Relaxed structures: In4Te2SeS

Biaxial strain was applied to In4Te2SeS in the (0001) plane. Positive strain is tensile. The atoms and the rest of the lattice relaxed, so that the only stress is the imposed one.

In4Te2SeS (P3m1), +1.5% biaxial strain in the (0001) plane, relaxed in PBE+D3(BJ) (VASP):
{"group": "P3m1", "cell": {"a": 4.209, "c": 16.757}, "sites": [["In", "1a", 0, 0, 0.6645], ["In", "1a", 0, 0, 0.8306], ["In", "1c", "2/3", "1/3", 0.1716], ["In", "1c", "2/3", "1/3", 0.3395], ["S", "1a", 0, 0, 0.3976], ["Se", "1a", 0, 0, 0.1007], ["Te", "1c", "2/3", "1/3", 0.5778], ["Te", "1c", "2/3", "1/3", 0.9176]]}

In4Te2SeS (P3m1), +3% biaxial strain in the (0001) plane, relaxed in PBE+D3(BJ) (VASP):
{"group": "P3m1", "cell": {"a": 4.272, "c": 16.55}, "sites": [["In", "1a", 0, 0, 0.6629], ["In", "1a", 0, 0, 0.8313], ["In", "1c", "2/3", "1/3", 0.1711], ["In", "1c", "2/3", "1/3", 0.3414], ["S", "1a", 0, 0, 0.3973], ["Se", "1a", 0, 0, 0.1015], ["Te", "1c", "2/3", "1/3", 0.5772], ["Te", "1c", "2/3", "1/3", 0.9173]]}

In4Te2SeS (P3m1), +4.5% biaxial strain in the (0001) plane, relaxed in PBE+D3(BJ) (VASP):
{"group": "P3m1", "cell": {"a": 4.334, "c": 16.326}, "sites": [["In", "1a", 0, 0, 0.6611], ["In", "1a", 0, 0, 0.8321], ["In", "1c", "2/3", "1/3", 0.1705], ["In", "1c", "2/3", "1/3", 0.3435], ["S", "1a", 0, 0, 0.3969], ["Se", "1a", 0, 0, 0.1024], ["Te", "1c", "2/3", "1/3", 0.5764], ["Te", "1c", "2/3", "1/3", 0.9171]]}

In4Te2SeS (P3m1), +4.5% biaxial strain in the (0001) plane, other dimensions held, relaxed in PBE+D3(BJ) (VASP):
{"group": "P3m1", "cell": {"a": 4.334, "c": 16.955}, "sites": [["In", "1a", 0, 0, 0.6641], ["In", "1a", 0, 0, 0.8299], ["In", "1c", "2/3", "1/3", 0.1724], ["In", "1c", "2/3", "1/3", 0.3401], ["S", "1a", 0, 0, 0.3934], ["Se", "1a", 0, 0, 0.1058], ["Te", "1c", "2/3", "1/3", 0.5817], ["Te", "1c", "2/3", "1/3", 0.9126]]}
